Relaxed structures: Hf6ZrC4N3

The amount of B in Hf6ZrC4N3 was varied, by putting it in place of one C atom (site 1 of 4) in cells of 42 and 14 atoms. In each cell the atoms and the lattice relaxed.

Hf6ZrC4N3 (R3m), relaxed in PBEsol:
{"group": "R3m", "cell": {"a": 3.237, "c": 55.34}, "sites": [["C", "3a", 0, 0, 0.0711], ["C", "3a", 0, 0, 0.3559], ["C", "3a", 0, 0, 0.5015], ["C", "3a", 0, 0, 0.7862], ["Hf", "3a", 0, 0, 0.143], ["Hf", "3a", 0, 0, 0.4287], ["Hf", "3a", 0, 0, 0.5722], ["Hf", "3a", 0, 0, 0.7143], ["Hf", "3a", 0, 0, 0.8572], ["Hf", "3a", 0, 0, 0.9999], ["N", "3a", 0, 0, 0.2153], ["N", "3a", 0, 0, 0.6425], ["N", "3a", 0, 0, 0.9275], ["Zr", "3a", 0, 0, 0.2848]]}

B substituting for C (site 1 of 4) in Hf6ZrC4N3 (R3m), 8.33% B, relaxed in PBEsol:
42
Lattice="-0.5678 5.5855 0 -0.2839 2.7927 4.8624 18.5764 0.0109 0" pbc="T T T"
Hf 0.015 0.024 0
N 3.998 0.409 0
Hf 7.875 0.803 0
C 11.784 1.202 0
Hf 15.749 1.576 0
N 1.179 1.993 0
Hf 5.031 2.394 0
C 8.922 2.79 0
Hf 12.935 3.199 0
B 16.936 3.606 0
Zr 2.311 3.997 0
N 6.139 4.387 0
Hf 10.116 4.792 0
C 14.065 5.195 0
Zr 2.59 1.205 1.621
N 6.425 1.595 1.621
Hf 10.401 2 1.621
C 14.35 2.402 1.621
Hf -0.266 2.784 1.64
N 3.715 3.199 1.622
Hf 7.592 3.595 1.621
C 11.5 3.992 1.619
Hf 15.461 4.411 1.645
N 0.893 4.798 1.628
Hf 4.747 5.186 1.621
C 8.637 5.582 1.62
Hf 12.643 5.99 1.621
C 16.666 6.4 1.621
N 1.177 2.006 3.234
Hf 5.031 2.393 3.241
C 8.921 2.789 3.242
Hf 12.927 3.198 3.242
C 16.95 3.608 3.242
Zr 2.306 3.997 3.241
N 6.141 4.387 3.242
Hf 10.117 4.793 3.242
C 14.067 5.195 3.241
Hf -0.55 5.576 3.223
N 3.431 5.992 3.241
Hf 7.308 6.387 3.241
C 11.217 6.785 3.243
Hf 15.177 7.203 3.217

B substituting for C (site 1 of 4) in Hf6ZrC4N3 (R3m), 25% B, relaxed in PBEsol:
14
Lattice="0.2841 -2.7924 -1.6205 -0.2841 2.7924 -1.6205 18.4757 2.8204 1.6205" pbc="T T T"
N 1.532 -0.785 -1.621
Hf 5.393 -0.392 -1.621
C 9.284 0.004 -1.621
Zr 2.675 1.213 -1.621
N 6.503 1.602 -1.621
Hf 10.474 2.006 -1.621
C 14.439 2.41 -1.621
Hf 0.12 0.012 0
N 4.074 0.415 0
Hf 7.947 0.809 0
C 11.866 1.207 0
Hf 15.827 1.61 0
Hf 13.004 3.204 0
B 17.096 3.62 0
